Relaxed structures: Zr3Nb4N7

One point defect at a time was put into Zr3Nb4N7: N vacancy (site 7 of 7); Zr vacancy (site 3 of 3). The perfect cell has 42 atoms. Its lattice was held, and the atoms relaxed.

Zr3Nb4N7 (Cm), relaxed in r2SCAN+D3(BJ)-ATM:
{"group": "Cm", "cell": {"a": 10.507, "b": 3.161, "c": 9.569, "beta": 95.8}, "sites": [["N", "2a", 0.072, 0.5, 0.279], ["N", "2a", 0.1421, 0, 0.569], ["N", "2a", 0.2208, 0.5, 0.855], ["N", "2a", 0.2777, 0, 0.1349], ["N", "2a", 0.3574, 0.5, 0.4377], ["N", "2a", 0.4321, 0, 0.7154], ["N", "2a", 0.4962, 0.5, 0.0139], ["Nb", "2a", 0.0746, 0, 0.8002], ["Nb", "2a", 0.1357, 0.5, 0.0529], ["Nb", "2a", 0.2295, 0, 0.3482], ["Nb", "2a", 0.4141, 0.5, 0.224], ["Zr", "2a", 0.0023, 0.5, 0.4934], ["Zr", "2a", 0.2836, 0.5, 0.6438], ["Zr", "2a", 0.362, 0, 0.9325]]}

A neutral N vacancy (site 7 of 7) in Zr3Nb4N7 (Cm), 42-atom cell, relaxed in r2SCAN:
41
Lattice="-5.2672 -4.7492 0.0031 5.2672 -4.7492 -0.0031 -0.9633 0 9.5414" pbc="T T T"
N 0.005 -6.343 0.09
N 5.191 -4.749 0.128
N 0.005 -3.155 0.09
Nb 1.368 -7.942 0.498
Nb 1.368 -1.556 0.498
Nb 1.469 -4.749 0.756
N -2.512 -4.749 1.242
N 2.825 -6.438 1.331
N 2.825 -3.061 1.331
Nb -1.087 -6.217 2.094
Nb 4.113 -4.749 2.097
Nb -1.087 -3.281 2.094
N 0.481 -7.908 2.652
N 0.482 -4.749 2.743
N 0.481 -1.59 2.652
Nb 2.035 -6.25 3.319
Nb -3.177 -4.749 3.297
Nb 2.035 -3.249 3.319
N -1.943 -6.353 4.128
N -1.943 -3.146 4.128
N 3.374 -4.749 4.173
Zr -0.455 -7.917 4.696
Zr -0.455 -1.581 4.696
Zr -0.472 -4.749 4.814
N 0.964 -6.341 5.393
N -4.306 -4.749 5.433
N 0.964 -3.157 5.393
Zr -2.915 -6.367 6.18
Zr 2.37 -4.749 6.152
Zr -2.915 -3.132 6.18
N -1.38 -7.901 6.816
N -1.458 -4.749 6.815
N -1.38 -1.597 6.816
Nb 0.043 -6.278 7.57
Nb -5.287 -4.749 7.637
Nb 0.043 -3.221 7.57
N -3.786 -6.29 8.181
N -3.786 -3.209 8.181
Zr -2.406 -7.917 8.908
Zr -2.276 -4.749 8.88
Zr -2.406 -1.582 8.908

A neutral N vacancy (site 7 of 7) in Zr3Nb4N7 (Cm), 42-atom cell, relaxed in r2SCAN+D3(BJ)-ATM:
41
Lattice="-5.2534 -4.7417 0.0031 5.2534 -4.7417 -0.0031 -0.9607 0 9.5209" pbc="T T T"
N 0.005 -6.334 0.089
N 5.181 -4.742 0.128
N 0.005 -3.149 0.089
Nb 1.367 -7.928 0.501
Nb 1.367 -1.555 0.501
Nb 1.465 -4.742 0.751
N -2.504 -4.742 1.24
N 2.82 -6.425 1.329
N 2.82 -3.059 1.329
Nb -1.082 -6.209 2.089
Nb 4.107 -4.742 2.092
Nb -1.082 -3.274 2.089
N 0.481 -7.895 2.645
N 0.481 -1.588 2.645
N 0.48 -4.742 2.736
Nb 2.027 -6.242 3.314
Nb -3.174 -4.742 3.291
Nb 2.027 -3.242 3.314
N -1.939 -6.342 4.118
N -1.939 -3.141 4.118
N 3.362 -4.742 4.164
Zr -0.456 -7.906 4.686
Zr -0.456 -1.578 4.686
Zr -0.473 -4.742 4.802
N 0.96 -6.331 5.382
N -4.296 -4.742 5.422
N 0.96 -3.152 5.382
Zr 2.364 -4.742 6.14
Zr -2.907 -6.357 6.167
Zr -2.907 -3.127 6.167
N -1.375 -7.888 6.801
N -1.454 -4.742 6.801
N -1.375 -1.596 6.801
Nb 0.043 -6.267 7.553
Nb -5.275 -4.742 7.617
Nb 0.043 -3.216 7.553
N -3.776 -6.28 8.164
N -3.776 -3.204 8.164
Zr -2.4 -7.906 8.887
Zr -2.271 -4.742 8.86
Zr -2.4 -1.578 8.887

A neutral Zr vacancy (site 3 of 3) in Zr3Nb4N7 (Cm), 42-atom cell, relaxed in r2SCAN:
41
Lattice="-5.2672 -4.7492 0.0031 5.2672 -4.7492 -0.0031 -0.9633 0 9.5414" pbc="T T T"
N 0.057 -6.392 0.07
N 5.188 -4.749 0.117
N 0.057 -3.107 0.07
Nb 1.319 -4.749 0.46
Nb -3.769 -6.14 0.604
Nb -3.769 -3.358 0.604
N 2.772 -6.35 1.281
N -2.268 -4.749 1.256
N 2.772 -3.148 1.281
Nb -1.089 -6.342 2.081
Nb 4.138 -4.749 2.143
Nb -1.089 -3.157 2.081
N 0.504 -4.749 2.615
N 0.502 -7.92 2.66
N 0.502 -1.579 2.66
Nb 2.094 -6.322 3.313
Nb -3.224 -4.749 3.294
Nb 2.094 -3.177 3.313
N -1.942 -6.336 4.152
N 3.344 -4.749 4.202
N -1.942 -3.163 4.152
Zr -0.463 -4.749 4.624
Zr -0.459 -7.909 4.725
Zr -0.459 -1.589 4.725
N 0.938 -6.34 5.456
N -4.324 -4.749 5.453
N 0.938 -3.159 5.456
Zr -2.909 -6.304 6.214
Zr 2.323 -4.749 6.157
Zr -2.909 -3.195 6.214
N -1.429 -4.749 6.749
N -1.411 -7.904 6.859
N -1.411 -1.594 6.859
Nb -0.071 -6.15 7.608
Nb -0.071 -3.348 7.608
Nb -5.221 -4.749 7.672
N -3.897 -6.409 8.168
N 1.517 -4.749 8.2
N -3.897 -3.089 8.168
Zr -2.363 -7.836 8.92
Zr -2.363 -1.663 8.92

A neutral Zr vacancy (site 3 of 3) in Zr3Nb4N7 (Cm), 42-atom cell, relaxed in PBEsol:
41
Lattice="-5.2185 -4.7252 0.0043 5.2185 -4.7252 -0.0043 -0.9566 0 9.4229" pbc="T T T"
N 0.067 -6.352 0.067
N 5.2 -4.725 0.103
N 0.067 -3.099 0.067
Nb 1.312 -4.725 0.495
Nb 1.508 -8.021 0.643
Nb 1.508 -1.43 0.643
N -2.24 -4.725 1.228
N 2.768 -6.299 1.309
N 2.768 -3.152 1.309
Nb -1.049 -6.284 2.031
Nb -1.049 -3.166 2.031
Nb 4.155 -4.725 2.106
N 0.477 -7.847 2.622
N 0.498 -4.725 2.569
N 0.477 -1.603 2.622
Nb -3.274 -4.725 3.235
Nb 2.001 -6.282 3.313
Nb 2.001 -3.168 3.313
N -1.943 -6.286 4.05
N -1.943 -3.164 4.05
N 3.301 -4.725 4.107
Zr -0.467 -4.725 4.611
Zr -0.474 -7.874 4.678
Zr -0.474 -1.576 4.678
N 0.92 -6.316 5.389
N -4.279 -4.725 5.366
N 0.92 -3.135 5.389
Zr -2.876 -6.276 6.13
Zr 2.311 -4.725 6.068
Zr -2.876 -3.174 6.13
N -1.429 -4.725 6.707
N -1.384 -7.866 6.767
N -1.384 -1.584 6.767
Nb -0.058 -6.155 7.479
Nb -5.168 -4.725 7.531
Nb -0.058 -3.295 7.479
N -3.858 -6.35 8.092
N 1.483 -4.725 8.099
N -3.858 -3.101 8.092
Zr -2.347 -7.802 8.796
Zr -2.347 -1.649 8.796

A neutral Zr vacancy (site 3 of 3) in Zr3Nb4N7 (Cm), 42-atom cell, relaxed in r2SCAN+D3(BJ)-ATM:
41
Lattice="-5.2534 -4.7417 0.0031 5.2534 -4.7417 -0.0031 -0.9607 0 9.5209" pbc="T T T"
N 0.057 -6.381 0.07
N 5.175 -4.742 0.117
N 0.057 -3.103 0.07
Nb 1.317 -4.742 0.463
Nb -3.759 -6.132 0.604
Nb -3.759 -3.351 0.604
N 2.765 -6.339 1.279
N -2.259 -4.742 1.251
N 2.765 -3.144 1.279
Nb -1.085 -6.333 2.077
Nb 4.128 -4.742 2.139
Nb -1.085 -3.151 2.077
N 0.503 -4.742 2.608
N 0.5 -7.907 2.653
N 0.5 -1.577 2.653
Nb 2.084 -6.312 3.309
Nb -3.217 -4.742 3.287
Nb 2.084 -3.172 3.309
N -1.938 -6.325 4.143
N -1.938 -3.158 4.143
N 3.335 -4.742 4.192
Zr -0.463 -4.742 4.615
Zr -0.459 -7.897 4.715
Zr -0.459 -1.586 4.715
N 0.935 -6.33 5.445
N -4.311 -4.742 5.438
N 0.935 -3.154 5.445
Zr 2.318 -4.742 6.143
Zr -2.901 -6.294 6.2
Zr -2.901 -3.189 6.2
N -1.427 -4.742 6.736
N -1.405 -7.891 6.843
N -1.405 -1.592 6.843
Nb -0.07 -6.141 7.59
Nb -0.07 -3.342 7.59
Nb -5.207 -4.742 7.653
N -3.885 -6.398 8.152
N 1.514 -4.742 8.183
N -3.885 -3.085 8.152
Zr -2.355 -7.824 8.899
Zr -2.355 -1.66 8.899
